Crystal record: IrMoO5 (I4mm)

IrMoO5 was modelled from RuMoO5 (I4mm; itself made from Ta2O5 by substitution) by replacing Ru by Ir.

How was it computed?
PBEsol: plane-wave DFT (Quantum ESPRESSO), gave the structure
SevenNet-0: machine-learned potential, relaxed for itself
r2SCAN: meta-GGA DFT (our DFT code), relaxed for itself

Computing times, on virtual CPUs of a shared Intel Xeon (Granite Rapids) server
Method | k-points | One run
PBEsol (Quantum ESPRESSO) | 10×10×10 | 1.8 min on 6 CPUs
r2SCAN (our DFT code) | 10×10×10 | not given
SevenNet-0 | n/a | under 1 s on 1 CPU
One run is the wall time to compute the 7-atom cell from scratch, at fixed geometry with those k-points, plus any analysis of its bands, orbitals and charges, which differs between methods.

The density of states is a broadened average over interpolated bands, and can be 20% or more from the value at the Fermi level itself.

Where are the atoms?
The crystal is tetragonal (I4mm). Its primitive cell in POSCAR format:
IrMoO5
1.0
-2.6143 2.6143 4.3017
2.6143 -2.6143 4.3017
2.6143 2.6143 -4.3017
O Mo Ir
5 1 1
Direct
0.9992 0.9992 0
0.4995 0.0095 0
0.0095 0.4995 0
0.0095 0.0095 0.51
0.4995 0.4995 0.49
0.207 0.207 0
0.7757 0.7757 0

What does the calculation predict?
Property | Method and value
Formation energy (eV/atom) | PBEsol gives −1.144, r2SCAN gives −1.171
Volume per atom (Å³) | PBEsol gives 16.80, SevenNet-0 gives 17.63, r2SCAN gives 16.72
Density of states at E_F (states/eV per atom) | PBEsol gives 0.62, r2SCAN gives 0.37

It has no band gap in PBEsol, and the states at the Fermi level are mainly Ir d and O p.

What is known of its stability?
At 0 K, SevenNet-0 finds it unstable, with imaginary vibration at the zone centre (down to 84i cm⁻¹).